Relaxed structures: C6H4ClN3

In C6H4ClN3, every N atom was replaced by P, As or Bi. Each began in the structure of C6H4ClN3, and the atoms and the lattice relaxed within its symmetry.

C6H4ClN3 (P-1), relaxed in rVV10:
{"group": "P-1", "cell": {"a": 6.308, "b": 7.037, "c": 7.924, "alpha": 63.86, "beta": 71.2, "gamma": 70.59}, "sites": [["C", "2i", 0.2321, 0.2733, 0.706], ["C", "2i", 0.2966, 0.7869, 0.4247], ["C", "2i", 0.3262, 0.2761, 0.5178], ["C", "2i", 0.3861, 0.7409, 0.7311], ["C", "2i", 0.4037, 0.2927, 0.2261], ["C", "2i", 0.4049, 0.7941, 0.2421], ["Cl", "2i", 0.1109, 0.7667, 0.863], ["H", "2i", 0.0458, 0.3061, 0.7543], ["H", "2i", 0.1127, 0.8004, 0.4839], ["H", "2i", 0.3025, 0.8256, 0.1412], ["H", "2i", 0.3739, 0.3052, 0.0933], ["N", "2i", 0.2276, 0.303, 0.3794], ["N", "2i", 0.3613, 0.2373, 0.8247], ["N", "2i", 0.4334, 0.753, 0.5447]]}

C6H4ClP3 (P-1), relaxed in r2SCAN+D3(BJ):
{"group": "P-1", "cell": {"a": 6.976, "b": 7.779, "c": 8.8, "alpha": 65.86, "beta": 88.95, "gamma": 68.28}, "sites": [["C", "2i", 0.2463, 0.9388, 0.3344], ["C", "2i", 0.2589, 0.2235, 0.5974], ["C", "2i", 0.3391, 0.7904, 0.4984], ["C", "2i", 0.3511, 0.4979, 0.249], ["C", "2i", 0.3659, 0.0716, 0.7517], ["C", "2i", 0.4638, 0.4863, 0.797], ["Cl", "2i", 0.1116, 0.6478, 0.122], ["H", "2i", 0.0796, 0.9853, 0.3001], ["H", "2i", 0.0897, 0.2919, 0.5715], ["H", "2i", 0.2714, 0.0266, 0.848], ["H", "2i", 0.463, 0.3723, 0.92], ["P", "2i", 0.2269, 0.6524, 0.659], ["P", "2i", 0.3626, 0.0573, 0.1724], ["P", "2i", 0.4, 0.2768, 0.4332]]}

C6H4ClAs3 (P-1), relaxed in r2SCAN+D3(BJ):
{"group": "P-1", "cell": {"a": 7.196, "b": 7.934, "c": 8.388, "alpha": 66.19, "beta": 70.54, "gamma": 82.67}, "sites": [["As", "2i", 0.2877, 0.7051, 0.4165], ["As", "2i", 0.4313, 0.2615, 0.373], ["As", "2i", 0.4651, 0.1251, 0.0598], ["C", "2i", 0.1151, 0.9088, 0.341], ["C", "2i", 0.1869, 0.061, 0.1942], ["C", "2i", 0.2039, 0.591, 0.6824], ["C", "2i", 0.334, 0.5884, 0.766], ["C", "2i", 0.4317, 0.9969, 0.7311], ["C", "2i", 0.4957, 0.8394, 0.4122], ["Cl", "2i", 0.0016, 0.554, 0.2079], ["H", "2i", 0.0416, 0.1121, 0.5859], ["H", "2i", 0.0875, 0.1703, 0.1449], ["H", "2i", 0.2869, 0.9459, 0.7572], ["H", "2i", 0.3144, 0.5007, 0.9085]]}

C6H4ClBi3 (P-1), relaxed in r2SCAN+D3(BJ):
{"group": "P-1", "cell": {"a": 7.496, "b": 8.309, "c": 8.314, "alpha": 103.45, "beta": 90.08, "gamma": 107.75}, "sites": [["Bi", "2i", 0.1968, 0.4114, 0.6549], ["Bi", "2i", 0.2679, 0.865, 0.199], ["Bi", "2i", 0.3548, 0.6979, 0.4678], ["C", "2i", 0.2165, 0.0906, 0.3855], ["C", "2i", 0.3014, 0.8868, 0.7121], ["C", "2i", 0.3303, 0.2288, 0.4928], ["C", "2i", 0.3876, 0.4767, 0.2244], ["C", "2i", 0.4196, 0.0213, 0.818], ["C", "2i", 0.4573, 0.5565, 0.8242], ["Cl", "2i", 0.1698, 0.3614, 0.0996], ["H", "2i", 0.0654, 0.0705, 0.377], ["H", "2i", 0.1543, 0.8374, 0.739], ["H", "2i", 0.3738, 0.0899, 0.9311], ["H", "2i", 0.4437, 0.648, 0.9367]]}
